Computed properties of Pd2SiGeS6 (Cm)

Pd2SiGeS6 was modelled from PdGeS3 (C2/m) by replacing 50% of the Ge by Si in an ordered pattern.

How was it computed?
The geometry is from r2SCAN+rVV10 (our DFT code, 500 eV cutoff) under symmetry constraints. Single-point runs followed with the hybrid HSE06 (our DFT code). Values from rVV10 (our DFT code) follow a separate relaxation.

Computing times, on virtual CPUs of a shared AMD EPYC server
Method | k-points | One run
r2SCAN+rVV10 (our DFT code) | 8×8×3 | 2.3 min on 1 CPU
rVV10 (our DFT code) | 8×8×3 | 79 s on 1 CPU
GLLB-SC (GPAW) | 8×8×3 | not given
TASK (VASP) | 8×8×3 | not given
B3PW91 (VASP) | 4×4×2 | not given
HSE06 (our DFT code) | 4×4×2 | 1.7 min on 1 CPU
One run is the wall time to compute the 10-atom cell from scratch, at fixed geometry with those k-points, plus any analysis of its bands, orbitals and charges, which differs between methods.

The formation energy's elemental references include the S8 molecule.

What does the calculation predict?
Band gap (eV): r2SCAN+rVV10 gives 1.35, HSE06 gives 2.32, rVV10 gives 1.04
Formation energy (eV/atom): r2SCAN+rVV10 gives −0.596, rVV10 gives −0.536
Volume per atom (Å³): r2SCAN+rVV10 gives 21.08, rVV10 gives 21.63
Bulk modulus (GPa): rVV10 gives 30
Harmonic-mean electron mass (m_e): r2SCAN+rVV10 gives 0.505, rVV10 gives 0.452

In r2SCAN+rVV10 the gap is indirect; the valence edge is mainly S p and Pd d; the conduction edge is mainly S p and Pd d. TASK in the program VASP disagrees on the harmonic-mean electron mass, giving 0.649 m_e.

What is known of its stability?
At 0 K, r2SCAN+rVV10 finds no imaginary vibration at the zone centre.

Where are the atoms?
The crystal is monoclinic (Cm). Its primitive cell in fractional coordinates:
a, b, c = 3.433, 7.258, 9.09 Å; α, β, γ = 106.18°, 90°, 103.68°
S 0.8703 0.7407 0.0321
S 0.1257 0.2514 0.9538
S 0.6746 0.3493 0.651
S 0.3226 0.6452 0.3565
S 0.5786 0.1572 0.2934
S 0.4275 0.8551 0.7114
Si 0.5847 0.1695 0.8043
Ge 0.4144 0.8288 0.1927
Pd 0.8889 0.7777 0.5299
Pd 0.1126 0.2252 0.4748